Relaxed structures: PtBiSb

One point defect at a time was put into PtBiSb: Bi-on-Pt antisite; Sb-on-Bi antisite; Pt-on-Bi antisite. The perfect cell has 24 atoms. Its lattice was held, and the atoms relaxed.

A neutral Bi-on-Pt antisite in PtBiSb (P213), 24-atom cell, relaxed in r2SCAN:
{"group": "R3", "cell": {"a": 9.387, "c": 22.993}, "sites": [["Bi", "3a", 0, 0, 0.1897], ["Bi", "3a", 0, 0, 0.69], ["Bi", "3a", 0, 0, 0.8683], ["Bi", "9b", 0.0674, 0.3939, 0.6083], ["Bi", "9b", 0.0849, 0.4137, 0.1036], ["Pt", "3a", 0, 0, 0.3707], ["Pt", "9b", 0.1597, 0.8203, 0.2109], ["Pt", "9b", 0.1613, 0.8208, 0.7094], ["Sb", "3a", 0, 0, 0.0618], ["Sb", "3a", 0, 0, 0.5627], ["Sb", "9b", 0.0011, 0.7264, 0.8072], ["Sb", "9b", 0.0836, 0.6669, 0.9795]]}

A neutral Bi-on-Pt antisite in PtBiSb (P213), 24-atom cell, relaxed in PBEsol:
{"group": "R3", "cell": {"a": 9.323, "c": 22.836}, "sites": [["Bi", "3a", 0, 0, 0.1905], ["Bi", "3a", 0, 0, 0.6909], ["Bi", "3a", 0, 0, 0.8678], ["Bi", "9b", 0.0681, 0.3947, 0.6081], ["Bi", "9b", 0.0857, 0.4126, 0.1033], ["Pt", "3a", 0, 0, 0.3705], ["Pt", "9b", 0.1605, 0.8207, 0.2109], ["Pt", "9b", 0.1614, 0.8205, 0.7094], ["Sb", "3a", 0, 0, 0.0617], ["Sb", "3a", 0, 0, 0.5627], ["Sb", "9b", 0.0015, 0.726, 0.8072], ["Sb", "9b", 0.0023, 0.7511, 0.313]]}

A neutral Sb-on-Bi antisite in PtBiSb (P213), 24-atom cell, relaxed in r2SCAN:
{"group": "R3", "cell": {"a": 9.387, "c": 22.993}, "sites": [["Bi", "3a", 0, 0, 0.1882], ["Bi", "9b", 0.0843, 0.4143, 0.6038], ["Bi", "9b", 0.0851, 0.415, 0.1038], ["Pt", "3a", 0, 0, 0.3701], ["Pt", "3a", 0, 0, 0.8706], ["Pt", "9b", 0.0009, 0.5094, 0.3761], ["Pt", "9b", 0.16, 0.8202, 0.21], ["Sb", "3a", 0, 0, 0.0611], ["Sb", "3a", 0, 0, 0.5646], ["Sb", "3a", 0, 0, 0.6887], ["Sb", "9b", 0.0007, 0.7511, 0.8128], ["Sb", "9b", 0.0019, 0.751, 0.3126]]}

A neutral Sb-on-Bi antisite in PtBiSb (P213), 24-atom cell, relaxed in PBEsol:
{"group": "R3", "cell": {"a": 9.323, "c": 22.836}, "sites": [["Bi", "3a", 0, 0, 0.1885], ["Bi", "9b", 0.0849, 0.4136, 0.6036], ["Bi", "9b", 0.0858, 0.4143, 0.1036], ["Pt", "3a", 0, 0, 0.3701], ["Pt", "3a", 0, 0, 0.8706], ["Pt", "9b", 0.0008, 0.5093, 0.3761], ["Pt", "9b", 0.1599, 0.8201, 0.2099], ["Sb", "3a", 0, 0, 0.0604], ["Sb", "3a", 0, 0, 0.5642], ["Sb", "3a", 0, 0, 0.6893], ["Sb", "9b", 0.002, 0.7517, 0.8129], ["Sb", "9b", 0.0032, 0.7516, 0.3128]]}

A neutral Pt-on-Bi antisite in PtBiSb (P213), 24-atom cell, relaxed in r2SCAN:
{"group": "R3", "cell": {"a": 9.387, "c": 22.993}, "sites": [["Bi", "3a", 0, 0, 0.1878], ["Bi", "9b", 0.0847, 0.4174, 0.6028], ["Bi", "9b", 0.0887, 0.4154, 0.1042], ["Pt", "3a", 0, 0, 0.3703], ["Pt", "3a", 0, 0, 0.6886], ["Pt", "3a", 0, 0, 0.869], ["Pt", "9b", 0.1585, 0.8171, 0.2106], ["Pt", "9b", 0.1621, 0.8239, 0.7081], ["Sb", "3a", 0, 0, 0.0604], ["Sb", "3a", 0, 0, 0.5763], ["Sb", "9b", 0.0054, 0.7511, 0.3132], ["Sb", "9b", 0.086, 0.6667, 0.477]]}

A neutral Pt-on-Bi antisite in PtBiSb (P213), 24-atom cell, relaxed in PBEsol:
{"group": "R3", "cell": {"a": 9.323, "c": 22.836}, "sites": [["Bi", "3a", 0, 0, 0.188], ["Bi", "9b", 0.0848, 0.4167, 0.6024], ["Bi", "9b", 0.0896, 0.4148, 0.104], ["Pt", "3a", 0, 0, 0.3699], ["Pt", "3a", 0, 0, 0.6914], ["Pt", "3a", 0, 0, 0.8689], ["Pt", "9b", 0.1582, 0.8161, 0.2103], ["Pt", "9b", 0.1624, 0.8252, 0.7079], ["Sb", "3a", 0, 0, 0.0597], ["Sb", "3a", 0, 0, 0.5778], ["Sb", "9b", 0.0011, 0.7535, 0.8101], ["Sb", "9b", 0.0072, 0.7515, 0.3133]]}
